Computed properties of RbRhS2 (P-3m1)

This crystal was derived from NaRhS2 (P-3m1) by replacing Na by Rb.

Our DFT code relaxed the cell in r2SCAN, with our DFT code's soft PAW datasets, plane waves to 500 eV, Gaussian smearing of 0.02 eV. That geometry also served for the hybrid HSE06 (VASP) and RPA@r2SCAN (VASP). A copy was also relaxed with PBEsol (our DFT code).

Computing times, on virtual CPUs of a shared AMD EPYC server
Method | k-points | One run
r2SCAN (our DFT code) | 9×9×4 | 31 s on 1 CPU
PBEsol (our DFT code) | 9×9×4 | 16 s on 1 CPU
r2SCAN+D3(BJ)-ATM (our DFT code) | 9×9×4 | 16 s on 1 CPU
r2SCANh (our DFT code) | 5×5×3 | 43 s on 1 CPU
HSE06 (VASP) | 5×5×3 | not given
RPA@r2SCAN (VASP) | n/a | not given
PBEsol+DMFT (w2dynamics) | 14×14×6 | not given
One run is the wall time to compute the 4-atom cell from scratch, at fixed geometry with those k-points, plus any analysis of its bands, orbitals and charges, which differs between methods. The RPA's time for a cell covers about twenty starts of its program, on the primitive cell and several k-meshes, which count as one run. DMFT's k-points and times are for primitive cells, which can have fewer atoms, and one run covers its bands and all the iterations of its loop.

The formation energy's elemental references include the S8 molecule. The RPA's numerical error is about 5 meV per atom in a crystal with a clear gap and 15 in one without, or at times three times that, so it doesn't resolve smaller differences.

Band gap (eV): r2SCAN gives 1.36, HSE06 gives 2.27, PBEsol gives 1.03
Formation energy (eV/atom): r2SCAN gives −0.912, PBEsol gives −0.798, RPA@r2SCAN gives −0.926
Volume per atom (Å³): r2SCAN gives 21.36, PBEsol gives 20.76
Mean static permittivity: r2SCAN gives 10.8
Bulk modulus (GPa): PBEsol gives 72
Harmonic-mean electron mass (m_e): r2SCAN gives 0.458, PBEsol gives 0.420
Harmonic-mean hole mass (m_e): r2SCAN gives 1.30, PBEsol gives 1.21
Long-wavelength refractive index: r2SCAN gives 2.92
Shear modulus (GPa): PBEsol gives 37

In r2SCAN the gap is indirect; the valence edge is mainly Rh d and S p; the conduction edge is mainly Rh d and S p. Dynamical mean-field theory (PBEsol+DMFT in w2dynamics; U = 4.5 eV and J = 0.67 eV on Rh d; a static U of 3 eV on S p) describes the paramagnet at 600 K. Such results depend on U and J, and a gap is typically 0.6 eV off. The paramagnet is an insulator, whose states are 50% Rh d just below the gap and 45% just above. It has a gap of about 1.4 eV and no large unscreened d moment.

At 0 K, r2SCAN finds no imaginary vibration at the zone centre.

The crystal is trigonal (P-3m1). Its primitive cell in POSCAR format:
RbRhS2
1.0
1.8399 3.1869 0
1.8399 -3.1869 0
0 0 -7.2849
Rb S Rh
1 2 1
Direct
0 0 0
0.3333 0.6667 0.3412
0.6667 0.3333 0.6588
0 0 0.5